Relaxed structures: Pt8Sb

One point defect at a time was put into Pt8Sb: Pt vacancy (next to 10 Pt and 2 Sb); Pt vacancy (next to 11 Pt and 1 Sb); Sb-on-Pt antisite (next to 11 Pt and 1 Sb). The perfect cell has 27 atoms. Its lattice was held, and the atoms relaxed.

Pt8Sb (I4/mmm), relaxed in PBEsol:
{"group": "I4/mmm", "cell": {"a": 8.39, "c": 3.974}, "sites": [["Pt", "8h", 0.167, 0.167, 0.5], ["Pt", "8i", 0, 0.3337, 0], ["Sb", "2a", 0, 0, 0]]}

A neutral Pt vacancy (next to 10 Pt and 2 Sb) in Pt8Sb (I4/mmm), 27-atom cell, relaxed in r2SCAN:
{"group": "Fmm2", "cell": {"a": 11.917, "b": 12.005, "c": 11.917}, "sites": [["Pt", "4a", 0, 0, 0.3306], ["Pt", "8c", 0, 0.1632, 0.8309], ["Pt", "8c", 0, 0.1673, 0.1661], ["Pt", "8d", 0.161, 0, 0.5024], ["Pt", "8d", 0.1646, 0, 0.8296], ["Pt", "8d", 0.1683, 0, 0.1657], ["Pt", "16e", 0.1632, 0.1637, 0.6673], ["Pt", "16e", 0.166, 0.1668, 0.3333], ["Pt", "16e", 0.1674, 0.1663, 0.9999], ["Sb", "4a", 0, 0, 0.9958], ["Sb", "8c", 0, 0.1608, 0.5076]]}

A neutral Pt vacancy (next to 10 Pt and 2 Sb) in Pt8Sb (I4/mmm), 27-atom cell, relaxed in PBEsol:
{"group": "Fmm2", "cell": {"a": 11.865, "b": 11.922, "c": 11.865}, "sites": [["Pt", "4a", 0, 0, 0.3314], ["Pt", "8c", 0, 0.1632, 0.8301], ["Pt", "8c", 0, 0.1672, 0.1669], ["Pt", "8d", 0.1635, 0, 0.5018], ["Pt", "8d", 0.1648, 0, 0.8294], ["Pt", "8d", 0.168, 0, 0.1661], ["Pt", "16e", 0.1639, 0.1639, 0.6673], ["Pt", "16e", 0.1663, 0.1668, 0.3332], ["Pt", "16e", 0.1671, 0.1668, 0.9998], ["Sb", "4a", 0, 0, 0.9962], ["Sb", "8c", 0, 0.1601, 0.5077]]}

A neutral Pt vacancy (next to 11 Pt and 1 Sb) in Pt8Sb (I4/mmm), 27-atom cell, relaxed in r2SCAN:
{"group": "Imm2", "cell": {"a": 8.426, "b": 12.005, "c": 8.426}, "sites": [["Pt", "2a", 0, 0, 0.3365], ["Pt", "4c", 0.1661, 0.5, 0.5014], ["Pt", "4c", 0.1686, 0.5, 0.8341], ["Pt", "4c", 0.1734, 0.5, 0.1665], ["Pt", "4d", 0, 0.3311, 0.6687], ["Pt", "4d", 0, 0.3338, 0.3348], ["Pt", "8e", 0.1623, 0.1629, 0.503], ["Pt", "8e", 0.1646, 0.1623, 0.8304], ["Pt", "8e", 0.1667, 0.168, 0.1665], ["Sb", "2a", 0, 0, 0.9826], ["Sb", "4d", 0, 0.3334, 0.0021]]}

A neutral Pt vacancy (next to 11 Pt and 1 Sb) in Pt8Sb (I4/mmm), 27-atom cell, relaxed in PBEsol:
{"group": "Imm2", "cell": {"a": 8.39, "b": 11.922, "c": 8.39}, "sites": [["Pt", "2a", 0, 0, 0.3385], ["Pt", "4c", 0.166, 0.5, 0.5008], ["Pt", "4c", 0.1686, 0.5, 0.8345], ["Pt", "4c", 0.1737, 0.5, 0.1675], ["Pt", "4d", 0, 0.3318, 0.6676], ["Pt", "4d", 0, 0.3334, 0.3344], ["Pt", "8e", 0.1624, 0.1634, 0.5031], ["Pt", "8e", 0.1655, 0.1638, 0.83], ["Pt", "8e", 0.1668, 0.1668, 0.1669], ["Sb", "2a", 0, 0, 0.9809], ["Sb", "4d", 0, 0.3333, 0.0024]]}

A neutral Sb-on-Pt antisite (next to 11 Pt and 1 Sb) in Pt8Sb (I4/mmm), 27-atom cell, relaxed in r2SCAN:
{"group": "Imm2", "cell": {"a": 8.426, "b": 12.005, "c": 8.426}, "sites": [["Pt", "2a", 0, 0, 0.3318], ["Pt", "4c", 0.1641, 0.5, 0.1634], ["Pt", "4c", 0.165, 0.5, 0.5044], ["Pt", "4c", 0.1667, 0.5, 0.8313], ["Pt", "4d", 0, 0.3304, 0.672], ["Pt", "4d", 0, 0.3361, 0.3367], ["Pt", "8e", 0.165, 0.1579, 0.8333], ["Pt", "8e", 0.1682, 0.1691, 0.4968], ["Pt", "8e", 0.1683, 0.171, 0.1674], ["Sb", "2a", 0, 0, 0.0193], ["Sb", "2a", 0, 0, 0.6465], ["Sb", "4d", 0, 0.3322, 0.9984]]}

A neutral Sb-on-Pt antisite (next to 11 Pt and 1 Sb) in Pt8Sb (I4/mmm), 27-atom cell, relaxed in PBEsol:
{"group": "Imm2", "cell": {"a": 8.39, "b": 11.922, "c": 8.39}, "sites": [["Pt", "2a", 0, 0, 0.3321], ["Pt", "4c", 0.1645, 0.5, 0.1643], ["Pt", "4c", 0.1651, 0.5, 0.5038], ["Pt", "4c", 0.1671, 0.5, 0.8315], ["Pt", "4d", 0, 0.331, 0.6706], ["Pt", "4d", 0, 0.3357, 0.3363], ["Pt", "8e", 0.1658, 0.1594, 0.833], ["Pt", "8e", 0.1679, 0.1691, 0.4972], ["Pt", "8e", 0.1686, 0.1703, 0.1679], ["Sb", "2a", 0, 0, 0.0177], ["Sb", "2a", 0, 0, 0.6481], ["Sb", "4d", 0, 0.3322, 0.9984]]}
